Relaxed structures: ScPt2Ag

In ScPt2Ag, one Ag atom in 8 was replaced by Li, Cu or Cd. All runs used one cell of 32 atoms, in which the atoms and the lattice relaxed.

ScPt2Ag (I4/mmm), relaxed in SG4 (VASP):
{"group": "I4/mmm", "cell": {"a": 4.058, "c": 7.804}, "sites": [["Ag", "2b", 0, 0, 0.5], ["Pt", "4d", 0, 0.5, 0.25], ["Sc", "2a", 0, 0, 0]]}

Li substituting for Ag in ScPt2Ag (I4/mmm), 1 in 8, relaxed in r2SCAN (our DFT code):
{"group": "I4/mmm", "cell": {"a": 8.252, "c": 15.381}, "sites": [["Ag", "2b", 0, 0, 0.5], ["Ag", "4c", 0, 0.5, 0], ["Ag", "8f", 0.25, 0.25, 0.25], ["Li", "2a", 0, 0, 0], ["Pt", "16n", 0, 0.2451, 0.1222], ["Pt", "16n", 0, 0.2512, 0.3744], ["Sc", "4d", 0, 0.5, 0.25], ["Sc", "4e", 0, 0, 0.2499], ["Sc", "8h", 0.2499, 0.2499, 0.5]]}

Li substituting for Ag in ScPt2Ag (I4/mmm), 1 in 8, relaxed in PBEsol (our DFT code):
{"group": "I4/mmm", "cell": {"a": 8.143, "c": 15.429}, "sites": [["Ag", "2b", 0, 0, 0.5], ["Ag", "4c", 0, 0.5, 0], ["Ag", "8f", 0.25, 0.25, 0.25], ["Li", "2a", 0, 0, 0], ["Pt", "16n", 0, 0.2459, 0.1225], ["Pt", "16n", 0, 0.251, 0.3745], ["Sc", "4d", 0, 0.5, 0.25], ["Sc", "4e", 0, 0, 0.2497], ["Sc", "8h", 0.2498, 0.2498, 0.5]]}

Li substituting for Ag in ScPt2Ag (I4/mmm), 1 in 8, relaxed in SG4 (VASP):
{"group": "I4/mmm", "cell": {"a": 8.13, "c": 15.46}, "sites": [["Ag", "2b", 0, 0, 0.5], ["Ag", "4c", 0, 0.5, 0], ["Ag", "8f", 0.25, 0.25, 0.25], ["Li", "2a", 0, 0, 0], ["Pt", "16n", 0, 0.2462, 0.1227], ["Pt", "16n", 0, 0.2509, 0.3746], ["Sc", "4d", 0, 0.5, 0.25], ["Sc", "4e", 0, 0, 0.2498], ["Sc", "8h", 0.25, 0.25, 0]]}

Li substituting for Ag in ScPt2Ag (I4/mmm), 1 in 8, relaxed in HSE06 (our DFT code):
{"group": "I4/mmm", "cell": {"a": 8.26, "c": 15.365}, "sites": [["Ag", "2b", 0, 0, 0.5], ["Ag", "4c", 0, 0.5, 0], ["Ag", "8f", 0.25, 0.25, 0.25], ["Li", "2a", 0, 0, 0], ["Pt", "16n", 0, 0.245, 0.1221], ["Pt", "16n", 0, 0.2512, 0.3745], ["Sc", "4d", 0, 0.5, 0.25], ["Sc", "4e", 0, 0, 0.2499], ["Sc", "8h", 0.25, 0.25, 0]]}

Cu substituting for Ag in ScPt2Ag (I4/mmm), 1 in 8, relaxed in r2SCAN (our DFT code):
{"group": "I4/mmm", "cell": {"a": 8.215, "c": 15.484}, "sites": [["Ag", "2b", 0, 0, 0.5], ["Ag", "4c", 0, 0.5, 0], ["Ag", "8f", 0.25, 0.25, 0.25], ["Cu", "2a", 0, 0, 0], ["Pt", "16n", 0, 0.245, 0.1225], ["Pt", "16n", 0, 0.2512, 0.3747], ["Sc", "4d", 0, 0.5, 0.25], ["Sc", "4e", 0, 0, 0.251], ["Sc", "8h", 0.2475, 0.2475, 0]]}

Cu substituting for Ag in ScPt2Ag (I4/mmm), 1 in 8, relaxed in PBEsol (our DFT code):
{"group": "I4/mmm", "cell": {"a": 8.11, "c": 15.521}, "sites": [["Ag", "2b", 0, 0, 0.5], ["Ag", "4c", 0, 0.5, 0], ["Ag", "8f", 0.25, 0.25, 0.25], ["Cu", "2a", 0, 0, 0], ["Pt", "16n", 0, 0.2456, 0.1227], ["Pt", "16n", 0, 0.251, 0.3748], ["Sc", "4d", 0, 0.5, 0.25], ["Sc", "4e", 0, 0, 0.2508], ["Sc", "8h", 0.2476, 0.2476, 0]]}

Cu substituting for Ag in ScPt2Ag (I4/mmm), 1 in 8, relaxed in SG4 (VASP):
{"group": "I4/mmm", "cell": {"a": 8.1, "c": 15.541}, "sites": [["Ag", "2b", 0, 0, 0.5], ["Ag", "4c", 0, 0.5, 0], ["Ag", "8f", 0.25, 0.25, 0.25], ["Cu", "2a", 0, 0, 0], ["Pt", "16n", 0, 0.2458, 0.1228], ["Pt", "16n", 0, 0.2509, 0.3748], ["Sc", "4d", 0, 0.5, 0.25], ["Sc", "4e", 0, 0, 0.2508], ["Sc", "8h", 0.2477, 0.2477, 0]]}

Cu substituting for Ag in ScPt2Ag (I4/mmm), 1 in 8, relaxed in HSE06 (our DFT code):
{"group": "I4/mmm", "cell": {"a": 8.233, "c": 15.442}, "sites": [["Ag", "2b", 0, 0, 0.5], ["Ag", "4c", 0, 0.5, 0], ["Ag", "8f", 0.25, 0.25, 0.25], ["Cu", "2a", 0, 0, 0], ["Pt", "16n", 0, 0.2453, 0.1227], ["Pt", "16n", 0, 0.2511, 0.3748], ["Sc", "4d", 0, 0.5, 0.25], ["Sc", "4e", 0, 0, 0.2509], ["Sc", "8h", 0.2475, 0.2475, 0]]}

Cd substituting for Ag in ScPt2Ag (I4/mmm), 1 in 8, relaxed in r2SCAN (our DFT code):
{"group": "I4/mmm", "cell": {"a": 8.267, "c": 15.487}, "sites": [["Ag", "2b", 0, 0, 0.5], ["Ag", "4c", 0, 0.5, 0], ["Ag", "8f", 0.25, 0.25, 0.25], ["Cd", "2a", 0, 0, 0], ["Pt", "16n", 0, 0.2498, 0.3744], ["Pt", "16n", 0, 0.2505, 0.1242], ["Sc", "4d", 0, 0.5, 0.25], ["Sc", "4e", 0, 0, 0.2492], ["Sc", "8h", 0.2457, 0.2457, 0.5]]}

Cd substituting for Ag in ScPt2Ag (I4/mmm), 1 in 8, relaxed in PBEsol (our DFT code):
{"group": "I4/mmm", "cell": {"a": 8.164, "c": 15.509}, "sites": [["Ag", "2b", 0, 0, 0.5], ["Ag", "4c", 0, 0.5, 0], ["Ag", "8f", 0.25, 0.25, 0.25], ["Cd", "2a", 0, 0, 0], ["Pt", "16n", 0, 0.2498, 0.3745], ["Pt", "16n", 0, 0.2507, 0.1244], ["Sc", "4d", 0, 0.5, 0.25], ["Sc", "4e", 0, 0, 0.2493], ["Sc", "8h", 0.2458, 0.2458, 0.5]]}

Cd substituting for Ag in ScPt2Ag (I4/mmm), 1 in 8, relaxed in SG4 (VASP):
{"group": "I4/mmm", "cell": {"a": 8.155, "c": 15.533}, "sites": [["Ag", "2b", 0, 0, 0.5], ["Ag", "4c", 0, 0.5, 0], ["Ag", "8f", 0.25, 0.25, 0.25], ["Cd", "2a", 0, 0, 0], ["Pt", "16n", 0, 0.2497, 0.3745], ["Pt", "16n", 0, 0.251, 0.1245], ["Sc", "4d", 0, 0.5, 0.25], ["Sc", "4e", 0, 0, 0.2493], ["Sc", "8h", 0.2459, 0.2459, 0.5]]}

Cd substituting for Ag in ScPt2Ag (I4/mmm), 1 in 8, relaxed in HSE06 (our DFT code):
{"group": "I4/mmm", "cell": {"a": 8.276, "c": 15.47}, "sites": [["Ag", "2b", 0, 0, 0.5], ["Ag", "4c", 0, 0.5, 0], ["Ag", "8f", 0.25, 0.25, 0.25], ["Cd", "2a", 0, 0, 0], ["Pt", "16n", 0, 0.2498, 0.3745], ["Pt", "16n", 0, 0.2504, 0.1241], ["Sc", "4d", 0, 0.5, 0.25], ["Sc", "4e", 0, 0, 0.2492], ["Sc", "8h", 0.2455, 0.2455, 0.5]]}
